Relaxed structures: Sc3SeS2

Films of Sc3SeS2 with (100) faces were cut to different thicknesses. Each has the bulk's composition, and bare surfaces. Indices refer to the conventional cell of the ordered crystal (Immm). On the cubic axes of the simpler crystal in which S and Se aren't told apart, (100) is of the type {110}. The in-plane lattice was held at the bulk's, and all atoms relaxed.

The (100) surface of Sc3SeS2 (Immm), 3.7 Å film, relaxed in r2SCAN:
12
Lattice="11.2419 0 0 0 5.2948 0 0 0 14.8477" pbc="T T F"
Se 5.621 0 5.739
S 1.795 0 6.604
S 9.447 0 6.604
Sc 5.621 2.647 6.574
Sc 1.69 2.647 7.089
Sc 9.552 2.647 7.089
Sc 3.931 0 7.759
Sc 7.311 0 7.759
S 3.826 2.647 8.244
S 7.416 2.647 8.244
Sc 0 0 8.274
Se 0 2.647 9.108

The (100) surface of Sc3SeS2 (Immm), 3.7 Å film, relaxed in PBEsol:
12
Lattice="11.1149 0 0 0 5.2321 0 0 0 14.8477" pbc="T T F"
Se 5.557 0 5.776
S 1.763 0 6.574
S 9.352 0 6.574
Sc 5.557 2.616 6.593
Sc 1.7 2.616 7.09
Sc 9.415 2.616 7.09
Sc 3.858 0 7.758
Sc 7.257 0 7.758
Sc 0 0 8.255
S 3.794 2.616 8.274
S 7.321 2.616 8.274
Se 0 2.616 9.072

The (100) surface of Sc3SeS2 (Immm), 5.5 Å film, relaxed in r2SCAN:
18
Lattice="11.2419 0 0 0 5.2948 0 0 0 16.6955" pbc="T T F"
Se 5.621 0 6.289
S 1.874 0 6.476
S 9.368 0 6.476
Sc 1.985 2.647 6.721
Sc 5.621 2.647 6.734
Sc 9.257 2.647 6.721
Sc 0 0 8.348
Sc 3.707 0 8.348
Sc 7.535 0 8.348
Se 0 2.647 8.348
S 3.794 2.647 8.348
S 7.448 2.647 8.348
Sc 1.985 2.647 9.975
Sc 5.621 2.647 9.962
Sc 9.257 2.647 9.975
S 1.874 0 10.22
S 9.368 0 10.22
Se 5.621 0 10.406

The (100) surface of Sc3SeS2 (Immm), 5.5 Å film, relaxed in PBEsol:
18
Lattice="11.1149 0 0 0 5.2321 0 0 0 16.6955" pbc="T T F"
Se 5.557 0 6.292
S 1.855 0 6.487
S 9.26 0 6.487
Sc 1.964 2.616 6.728
Sc 5.557 2.616 6.74
Sc 9.151 2.616 6.728
Sc 0 0 8.348
Sc 3.667 0 8.348
Sc 7.448 0 8.348
Se 0 2.616 8.348
S 3.752 2.616 8.348
S 7.363 2.616 8.348
Sc 1.964 2.616 9.968
Sc 5.557 2.616 9.955
Sc 9.151 2.616 9.968
S 1.855 0 10.209
S 9.26 0 10.209
Se 5.557 0 10.403

The (100) surface of Sc3SeS2 (Immm), 7.4 Å film, relaxed in r2SCAN:
24
Lattice="11.2419 0 0 0 5.2948 0 0 0 18.5432" pbc="T T F"
Se 5.621 0 6.299
S 1.876 0 6.408
S 9.365 0 6.408
Sc 2.017 2.647 6.721
Sc 9.225 2.647 6.721
Sc 5.621 2.647 6.815
Sc 0 0 8.269
Sc 3.658 0 8.281
Sc 7.584 0 8.281
Se 0 2.647 8.342
S 3.777 2.647 8.439
S 7.465 2.647 8.439
S 1.844 0 10.104
S 9.398 0 10.104
Se 5.621 0 10.201
Sc 1.963 2.647 10.262
Sc 5.621 2.647 10.274
Sc 9.279 2.647 10.262
Sc 0 0 11.729
Sc 3.604 0 11.822
Sc 7.638 0 11.822
S 3.745 2.647 12.135
S 7.497 2.647 12.135
Se 0 2.647 12.245

The (100) surface of Sc3SeS2 (Immm), 7.4 Å film, relaxed in PBEsol:
24
Lattice="11.1149 0 0 0 5.2321 0 0 0 18.5432" pbc="T T F"
Se 5.557 0 6.307
S 1.853 0 6.426
S 9.262 0 6.426
Sc 1.977 2.616 6.759
Sc 5.557 2.616 6.847
Sc 9.138 2.616 6.759
Sc 0 0 8.277
Sc 3.619 0 8.288
Sc 7.496 0 8.288
Se 0 2.616 8.377
S 3.731 2.616 8.452
S 7.384 2.616 8.452
S 1.827 0 10.091
S 9.288 0 10.091
Se 5.557 0 10.167
Sc 1.938 2.616 10.255
Sc 5.557 2.616 10.266
Sc 9.177 2.616 10.255
Sc 0 0 11.696
Sc 3.58 0 11.784
Sc 7.535 0 11.784
S 3.704 2.616 12.117
S 7.411 2.616 12.117
Se 0 2.616 12.236
